Relaxed structures: ZrCuGa

One point defect at a time was put into ZrCuGa: Zr vacancy (site 1 of 2); Ga-on-Zr antisite (site 2 of 2); Cu interstitial. The perfect cell has 36 atoms. Its lattice was held, and the atoms relaxed.

ZrCuGa (P-6m2), relaxed in r2SCAN+D3(BJ)-ATM:
{"group": "P-6m2", "cell": {"a": 4.15, "c": 6.569}, "sites": [["Cu", "2i", "2/3", "1/3", 0.207], ["Ga", "2h", "1/3", "2/3", 0.2705], ["Zr", "1a", 0, 0, 0], ["Zr", "1b", 0, 0, 0.5]]}

A neutral Zr vacancy (site 1 of 2) in ZrCuGa (P-6m2), 36-atom cell, relaxed in r2SCAN:
{"group": "P-62m", "cell": {"a": 7.211, "c": 13.195}, "sites": [["Cu", "6i", 0, 0.3329, 0.1134], ["Cu", "6i", 0, 0.3334, 0.3936], ["Ga", "6i", 0, 0.6666, 0.3633], ["Ga", "6i", 0, 0.6709, 0.1262], ["Zr", "1b", 0, 0, 0.5], ["Zr", "2c", "1/3", "2/3", 0], ["Zr", "2d", "1/3", "2/3", 0.5], ["Zr", "2e", 0, 0, 0.2439], ["Zr", "4h", "1/3", "2/3", 0.2468]]}

A neutral Zr vacancy (site 1 of 2) in ZrCuGa (P-6m2), 36-atom cell, relaxed in PBEsol:
{"group": "P-62m", "cell": {"a": 7.176, "c": 13.031}, "sites": [["Cu", "6i", 0, 0.3334, 0.1133], ["Cu", "6i", 0, 0.3334, 0.3924], ["Ga", "6i", 0, 0.6666, 0.3643], ["Ga", "6i", 0, 0.6713, 0.1255], ["Zr", "1b", 0, 0, 0.5], ["Zr", "2c", "1/3", "2/3", 0], ["Zr", "2d", "1/3", "2/3", 0.5], ["Zr", "2e", 0, 0, 0.2448], ["Zr", "4h", "1/3", "2/3", 0.2467]]}

A neutral Zr vacancy (site 1 of 2) in ZrCuGa (P-6m2), 36-atom cell, relaxed in r2SCAN+D3(BJ)-ATM:
{"group": "P-62m", "cell": {"a": 7.188, "c": 13.139}, "sites": [["Cu", "6i", 0, 0.6666, 0.3933], ["Cu", "6i", 0, 0.6673, 0.113], ["Ga", "6i", 0, 0.329, 0.1259], ["Ga", "6i", 0, 0.3333, 0.3633], ["Zr", "1b", 0, 0, 0.5], ["Zr", "2c", "1/3", "2/3", 0], ["Zr", "2d", "1/3", "2/3", 0.5], ["Zr", "2e", 0, 0, 0.2439], ["Zr", "4h", "1/3", "2/3", 0.2468]]}

A neutral Ga-on-Zr antisite (site 2 of 2) in ZrCuGa (P-6m2), 36-atom cell, relaxed in r2SCAN:
{"group": "P-62m", "cell": {"a": 7.211, "c": 13.195}, "sites": [["Cu", "6i", 0, 0.3324, 0.1458], ["Cu", "6i", 0, 0.3346, 0.3522], ["Ga", "1b", 0, 0, 0.5], ["Ga", "6i", 0, 0.6666, 0.1158], ["Ga", "6i", 0, 0.6684, 0.3891], ["Zr", "1a", 0, 0, 0], ["Zr", "2c", "1/3", "2/3", 0], ["Zr", "2d", "1/3", "2/3", 0.5], ["Zr", "2e", 0, 0, 0.2581], ["Zr", "4h", "1/3", "2/3", 0.253]]}

A neutral Ga-on-Zr antisite (site 2 of 2) in ZrCuGa (P-6m2), 36-atom cell, relaxed in PBEsol:
{"group": "P-62m", "cell": {"a": 7.176, "c": 13.031}, "sites": [["Cu", "6i", 0, 0.3327, 0.1444], ["Cu", "6i", 0, 0.3336, 0.3543], ["Ga", "1b", 0, 0, 0.5], ["Ga", "6i", 0, 0.6667, 0.117], ["Ga", "6i", 0, 0.6673, 0.3876], ["Zr", "1a", 0, 0, 0], ["Zr", "2c", "1/3", "2/3", 0], ["Zr", "2d", "1/3", "2/3", 0.5], ["Zr", "2e", 0, 0, 0.2577], ["Zr", "4h", "1/3", "2/3", 0.2529]]}

A neutral Ga-on-Zr antisite (site 2 of 2) in ZrCuGa (P-6m2), 36-atom cell, relaxed in r2SCAN+D3(BJ)-ATM:
{"group": "P-62m", "cell": {"a": 7.188, "c": 13.139}, "sites": [["Cu", "6i", 0, 0.6654, 0.1473], ["Cu", "6i", 0, 0.6676, 0.3544], ["Ga", "1a", 0, 0, 0], ["Ga", "6i", 0, 0.3314, 0.1109], ["Ga", "6i", 0, 0.3334, 0.3841], ["Zr", "1b", 0, 0, 0.5], ["Zr", "2c", "1/3", "2/3", 0], ["Zr", "2d", "1/3", "2/3", 0.5], ["Zr", "2e", 0, 0, 0.2419], ["Zr", "4h", "1/3", "2/3", 0.247]]}

A neutral Cu interstitial in ZrCuGa (P-6m2), 36-atom cell, relaxed in r2SCAN:
{"group": "P-62m", "cell": {"a": 7.211, "c": 13.195}, "sites": [["Cu", "1b", 0, 0, 0.5], ["Cu", "2e", 0, 0, 0.1382], ["Cu", "2e", 0, 0, 0.3265], ["Cu", "4h", "1/3", "2/3", 0.145], ["Cu", "4h", "1/3", "2/3", 0.355], ["Ga", "6i", 0, 0.3191, 0.3814], ["Ga", "6i", 0, 0.3315, 0.1131], ["Zr", "3f", 0, 0.6647, 0], ["Zr", "3g", 0, 0.6358, 0.5], ["Zr", "6i", 0, 0.6584, 0.2464]]}

A neutral Cu interstitial in ZrCuGa (P-6m2), 36-atom cell, relaxed in PBEsol:
{"group": "P-62m", "cell": {"a": 7.176, "c": 13.031}, "sites": [["Cu", "1b", 0, 0, 0.5], ["Cu", "2e", 0, 0, 0.136], ["Cu", "2e", 0, 0, 0.3249], ["Cu", "4h", "1/3", "2/3", 0.1442], ["Cu", "4h", "1/3", "2/3", 0.3553], ["Ga", "6i", 0, 0.3187, 0.3808], ["Ga", "6i", 0, 0.331, 0.1138], ["Zr", "3f", 0, 0.6637, 0], ["Zr", "3g", 0, 0.6352, 0.5], ["Zr", "6i", 0, 0.6577, 0.2464]]}

A neutral Cu interstitial in ZrCuGa (P-6m2), 36-atom cell, relaxed in r2SCAN+D3(BJ)-ATM:
{"group": "P-62m", "cell": {"a": 7.188, "c": 13.139}, "sites": [["Cu", "1a", 0, 0, 0], ["Cu", "2e", 0, 0, 0.1737], ["Cu", "2e", 0, 0, 0.3623], ["Cu", "4h", "1/3", "2/3", 0.1448], ["Cu", "4h", "1/3", "2/3", 0.3553], ["Ga", "6i", 0, 0.6687, 0.3868], ["Ga", "6i", 0, 0.681, 0.1186], ["Zr", "3f", 0, 0.3643, 0], ["Zr", "3g", 0, 0.3355, 0.5], ["Zr", "6i", 0, 0.3418, 0.2536]]}
